Relaxed structures: TbPtSb

In TbPtSb, every Sb atom was replaced by P, As or Bi. Each began in the structure of TbPtSb, and the atoms and the lattice relaxed within its symmetry.

TbPtSb (F-43m), spin-polarized, relaxed in PBEsol (VASP):
{"group": "F-43m", "cell": {"a": 6.542}, "sites": [["Pt", "4c", 0.25, 0.25, 0.25], ["Sb", "4b", 0, 0, 0.5], ["Tb", "4a", 0, 0, 0]]}

TbPtSb (F-43m), spin-polarized, relaxed in BEEF-vdW (VASP):
{"group": "F-43m", "cell": {"a": 6.698}, "sites": [["Pt", "4c", 0.25, 0.25, 0.25], ["Sb", "4b", 0, 0, 0.5], ["Tb", "4a", 0, 0, 0]]}

TbPtSb (F-43m), spin-polarized, relaxed in r2SCAN (VASP):
{"group": "F-43m", "cell": {"a": 6.599}, "sites": [["Pt", "4c", 0.25, 0.25, 0.25], ["Sb", "4b", 0, 0, 0.5], ["Tb", "4a", 0, 0, 0]]}

TbPtP (F-43m), spin-polarized, relaxed in BEEF-vdW (VASP):
{"group": "F-43m", "cell": {"a": 6.374}, "sites": [["P", "4b", 0, 0, 0.5], ["Pt", "4c", 0.25, 0.25, 0.25], ["Tb", "4a", 0, 0, 0]]}

TbPtP (F-43m), spin-polarized, relaxed in r2SCAN (VASP):
{"group": "F-43m", "cell": {"a": 6.292}, "sites": [["P", "4b", 0, 0, 0.5], ["Pt", "4c", 0.25, 0.25, 0.25], ["Tb", "4a", 0, 0, 0]]}

TbPtAs (F-43m), spin-polarized, relaxed in BEEF-vdW (VASP):
{"group": "F-43m", "cell": {"a": 6.502}, "sites": [["As", "4b", 0, 0, 0.5], ["Pt", "4c", 0.25, 0.25, 0.25], ["Tb", "4a", 0, 0, 0]]}

TbPtAs (F-43m), spin-polarized, relaxed in r2SCAN (VASP):
{"group": "F-43m", "cell": {"a": 6.4}, "sites": [["As", "4b", 0, 0, 0.5], ["Pt", "4c", 0.25, 0.25, 0.25], ["Tb", "4a", 0, 0, 0]]}

TbPtBi (F-43m), spin-polarized, relaxed in PBEsol (VASP):
{"group": "F-43m", "cell": {"a": 6.666}, "sites": [["Bi", "4b", 0, 0, 0.5], ["Pt", "4c", 0.25, 0.25, 0.25], ["Tb", "4a", 0, 0, 0]]}

TbPtBi (F-43m), spin-polarized, relaxed in BEEF-vdW (VASP):
{"group": "F-43m", "cell": {"a": 6.843}, "sites": [["Bi", "4b", 0, 0, 0.5], ["Pt", "4c", 0.25, 0.25, 0.25], ["Tb", "4a", 0, 0, 0]]}

TbPtBi (F-43m), spin-polarized, relaxed in r2SCAN (VASP):
{"group": "F-43m", "cell": {"a": 6.72}, "sites": [["Bi", "4b", 0, 0, 0.5], ["Pt", "4c", 0.25, 0.25, 0.25], ["Tb", "4a", 0, 0, 0]]}

TbPtBi (F-43m), held on the lattice of TbPtSb, spin-polarized, relaxed in PBEsol (VASP):
{"group": "F-43m", "cell": {"a": 6.541}, "sites": [["Bi", "4b", 0, 0, 0.5], ["Pt", "4c", 0.25, 0.25, 0.25], ["Tb", "4a", 0, 0, 0]]}

TbPtBi (F-43m), held on the lattice of TbPtSb, spin-polarized, relaxed in BEEF-vdW (VASP):
{"group": "F-43m", "cell": {"a": 6.697}, "sites": [["Bi", "4b", 0, 0, 0.5], ["Pt", "4c", 0.25, 0.25, 0.25], ["Tb", "4a", 0, 0, 0]]}

TbPtBi (F-43m), held on the lattice of TbPtSb, spin-polarized, relaxed in r2SCAN (VASP):
{"group": "F-43m", "cell": {"a": 6.599}, "sites": [["Bi", "4b", 0, 0, 0.5], ["Pt", "4c", 0.25, 0.25, 0.25], ["Tb", "4a", 0, 0, 0]]}
